Relaxed structures: CuAsS

Films of CuAsS with (010) faces were cut to different thicknesses. Each has the bulk's composition, and bare surfaces. The in-plane lattice was held at the bulk's, and all atoms relaxed.

The (010) surface of CuAsS (Pnma), 3.8 Å film, relaxed in PBEsol (GPAW):
12
Lattice="11.2831 0 0 0 5.3774 0 0 0 14.8797" pbc="T T F"
S 1.611 0.751 6.384
S 7.253 1.937 6.384
As 5.388 0.683 6.491
As 11.03 2.006 6.491
Cu 9.008 0.856 7.167
Cu 3.366 1.833 7.167
Cu 7.917 3.545 7.713
Cu 2.275 4.522 7.713
As 0.253 3.372 8.388
As 5.895 4.694 8.388
S 4.03 3.44 8.496
S 9.672 4.626 8.496

The (010) surface of CuAsS (Pnma), 5.6 Å film, relaxed in PBEsol (GPAW):
18
Lattice="11.2831 0 0 0 5.3774 0 0 0 16.7592" pbc="T T F"
S 1.724 0.861 6.35
S 7.366 1.827 6.35
Cu 9.055 0.713 7.075
As 5.501 0.826 7.077
As 11.143 1.862 7.077
Cu 3.413 1.976 7.075
Cu 8.03 2.719 8.38
S 3.855 3.684 8.38
As 0.449 3.861 8.38
As 6.091 4.205 8.38
S 9.497 4.382 8.38
Cu 2.389 5.347 8.38
Cu 9.055 0.713 9.685
As 5.501 0.826 9.682
As 11.143 1.862 9.682
Cu 3.413 1.976 9.685
S 1.724 0.861 10.41
S 7.366 1.827 10.41

The (010) surface of CuAsS (Pnma), 7.5 Å film, relaxed in PBEsol (GPAW):
24
Lattice="11.2831 0 0 0 5.3774 0 0 0 18.6387" pbc="T T F"
S 1.693 0.71 6.437
As 5.492 0.675 6.356
S 7.335 1.979 6.437
As 11.133 2.014 6.356
Cu 9.143 0.891 7.091
Cu 3.501 1.797 7.091
As 0.198 3.44 8.282
S 3.772 3.617 8.299
S 9.414 4.449 8.299
As 5.839 4.626 8.282
Cu 7.592 2.976 8.438
Cu 1.951 5.09 8.438
Cu 9.332 0.287 10.2
Cu 3.691 2.401 10.2
S 1.869 0.928 10.339
S 7.511 1.76 10.339
As 5.444 0.752 10.357
As 11.085 1.937 10.357
Cu 7.782 3.58 11.548
Cu 2.14 4.486 11.548
S 3.948 3.399 12.201
S 9.59 4.667 12.201
As 0.15 3.364 12.283
As 5.791 4.702 12.283
